BaAgAsO4 (P-42c)

BaAgAsO4 was derived from BaAgPS4 (I-4) by replacing S by O, then rearranging the Ag and Ba atoms into a pattern of space group P-42c, then replacing P by As.

Structure relaxed by r2SCAN in the program VASP. Also run on that structure: the hybrid HSE06 (VASP). Relaxed separately: PBEsol (VASP) and the machine-learned potential SevenNet-0+D3(BJ).

Computing times, on virtual CPUs of a shared Intel Xeon server
Method | k-points | One run
r2SCAN (VASP) | 5×5×3 | 4 min on 2 CPUs
PBEsol (VASP) | 5×5×3 | 4 min on 1 CPU
LAK (VASP) | 5×5×3 | 4.2 min on 6 CPUs
HSE06 (VASP) | 3×3×2 | 4.1 min on 16 CPUs
SevenNet-0+D3(BJ) | n/a | under 1 s on 1 CPU
One run is the wall time to compute the 14-atom cell from scratch, at fixed geometry with those k-points, plus any analysis of its bands, orbitals and charges, which differs between methods.

A machine-learned potential finds that this structure, once disturbed, distorts and gains at least 61 meV per atom. Optical values are for the mean permittivity over polarisations, from direct transitions, broadened by 0.1 eV or more, and lack excitons, local fields and phonons. They have a k-mesh of their own (8×8×4), which can leave them a few per cent off. For HSE06 they come from the transitions of r2SCAN, all moved by the difference between the direct gaps, which can jump by a few tenths of an eV where that gap changes its k-point or its bands. The onset of absorption is not the band gap. In tests on known crystals, it was typically 23% too low in PBEsol and 8% too low in r2SCAN, but 9% too high with the hybrid HSE06. In tests on transparent crystals, the index at 589 nm was typically 11% too high in PBEsol and 6% too high in r2SCAN, and 3 or 4% off with the hybrid HSE06. In tests on known crystals, the index and extinction at 193 nm were typically 0.1 off, and at times 0.6. A method whose gap is too narrow can find absorption in a crystal that is really transparent at that wavelength.

The crystal is tetragonal, P-42c (No. 112), with a = 5.751 Å, c = 8.953 Å. Its sites are As 2b (1/2, 0, 1/4); O 8n (0.322, 0.168, 0.357); Ag 2e (0, 0, 0); Ba 2f (1/2, 1/2, 0). Ba has 4 O at 2.52 Å; Ag has 4 O at 2.45 Å; As has 4 O at 1.70 Å.

Property | r2SCAN | HSE06 | PBEsol | SevenNet-0+D3(BJ)
Band gap (eV) | 2.39 | 3.67 | 1.88 | n/a
Formation energy (eV/atom) | −1.691 | n/a | −1.549 | −1.546
Volume per atom (Å³) | 21.15 | n/a | 20.71 | 21.87
Onset of strong absorption (10 per μm), in eV | 4.86 | 6.03 | 4.25 | n/a
Reflectance at 589 nm (%) | 7.7 | 6.3 | 10.4 | n/a
Refractive index at 589 nm | 1.77 | 1.67 | 1.95 | n/a
Extinction coefficient at 193 nm | 0.49 | 0.25 | 0.70 | n/a
Harmonic-mean electron mass (m_e) | 0.482 | n/a | 0.471 | n/a

In r2SCAN the gap is indirect; the valence edge is mainly Ag d and O p; the conduction edge is mainly Ag s and O s.

At 0 K, SevenNet-0+D3(BJ) finds it unstable, with imaginary vibration at the zone centre (down to 53i cm⁻¹).